Relaxed structures: CoPt3Ni2Si3

In CoPt3Ni2Si3, every Si atom was replaced by Ti, V or Ta. Each began in the structure of CoPt3Ni2Si3, and the atoms and the lattice relaxed within its symmetry.

CoPt3Ni2Si3 (Imm2), unstable to distortion according to a learned potential, relaxed in PBEsol:
{"group": "Imm2", "cell": {"a": 2.808, "b": 4.27, "c": 19.773}, "sites": [["Co", "2a", 0, 0, 0.3169], ["Ni", "2a", 0, 0, 0.0047], ["Ni", "2a", 0, 0, 0.682], ["Pt", "2b", 0, 0.5, 0.0724], ["Pt", "2b", 0, 0.5, 0.3909], ["Pt", "2b", 0, 0.5, 0.9326], ["Si", "2b", 0, 0.5, 0.2705], ["Si", "2b", 0, 0.5, 0.5999], ["Si", "2b", 0, 0.5, 0.73]]}

CoPt3Ni2Ti3 (Imm2), unstable to distortion according to a learned potential, relaxed in PBEsol:
{"group": "Imm2", "cell": {"a": 2.741, "b": 4.443, "c": 21.131}, "sites": [["Co", "2a", 0, 0, 0.3229], ["Ni", "2a", 0, 0, 0.001], ["Ni", "2a", 0, 0, 0.6741], ["Pt", "2b", 0, 0.5, 0.0654], ["Pt", "2b", 0, 0.5, 0.3968], ["Pt", "2b", 0, 0.5, 0.9345], ["Ti", "2b", 0, 0.5, 0.281], ["Ti", "2b", 0, 0.5, 0.5953], ["Ti", "2b", 0, 0.5, 0.7291]]}

CoPt3Ni2V3 (Imm2), unstable to distortion according to a learned potential, relaxed in PBEsol:
{"group": "Imm2", "cell": {"a": 2.627, "b": 4.328, "c": 21.052}, "sites": [["Co", "2a", 0, 0, 0.3243], ["Ni", "2a", 0, 0, 0.0022], ["Ni", "2a", 0, 0, 0.6707], ["Pt", "2b", 0, 0.5, 0.0661], ["Pt", "2b", 0, 0.5, 0.3913], ["Pt", "2b", 0, 0.5, 0.9367], ["V", "2b", 0, 0.5, 0.274], ["V", "2b", 0, 0.5, 0.6053], ["V", "2b", 0, 0.5, 0.7294]]}
